Relaxed structures: Mg3Ni20B6

In Mg3Ni20B6, one Ni atom in 20 (14-fold site) was replaced by Co or Pt. All runs used one cell of 29 atoms, in which the atoms and the lattice relaxed.

Co substituting for Ni (14-fold site) in Mg3Ni20B6 (Fm-3m), 1 in 20, spin-polarized, relaxed in PBEsol:
{"group": "Imm2", "cell": {"a": 7.386, "b": 10.449, "c": 7.39}, "sites": [["B", "4c", 0.2281, 0.5, 0.7721], ["B", "4c", 0.2299, 0.5, 0.2304], ["B", "4d", 0, 0.2707, 0], ["Co", "2a", 0, 0, 0.3383], ["Mg", "2a", 0, 0, 0.9932], ["Mg", "4d", 0, 0.2512, 0.5011], ["Ni", "2a", 0, 0, 0.652], ["Ni", "4c", 0.159, 0.5, 0.5004], ["Ni", "4d", 0, 0.3855, 0.7722], ["Ni", "4d", 0, 0.3855, 0.2291], ["Ni", "8e", 0.1684, 0.1691, 0.171], ["Ni", "8e", 0.1713, 0.1712, 0.8293], ["Ni", "8e", 0.2297, 0.3854, 0.0012]]}

Pt substituting for Ni (14-fold site) in Mg3Ni20B6 (Fm-3m), 1 in 20, relaxed in PBEsol:
{"group": "Imm2", "cell": {"a": 7.442, "b": 10.451, "c": 7.48}, "sites": [["B", "4c", 0.2194, 0.5, 0.7686], ["B", "4c", 0.2275, 0.5, 0.231], ["B", "4d", 0, 0.2704, 0.9996], ["Mg", "2a", 0, 0, 0.9976], ["Mg", "4d", 0, 0.2501, 0.5003], ["Ni", "2a", 0, 0, 0.6691], ["Ni", "4c", 0.1581, 0.5, 0.499], ["Ni", "4d", 0, 0.3841, 0.7709], ["Ni", "4d", 0, 0.3852, 0.23], ["Ni", "8e", 0.1709, 0.1702, 0.8302], ["Ni", "8e", 0.1739, 0.1726, 0.1654], ["Ni", "8e", 0.2253, 0.3851, 0.0025], ["Pt", "2a", 0, 0, 0.3424]]}
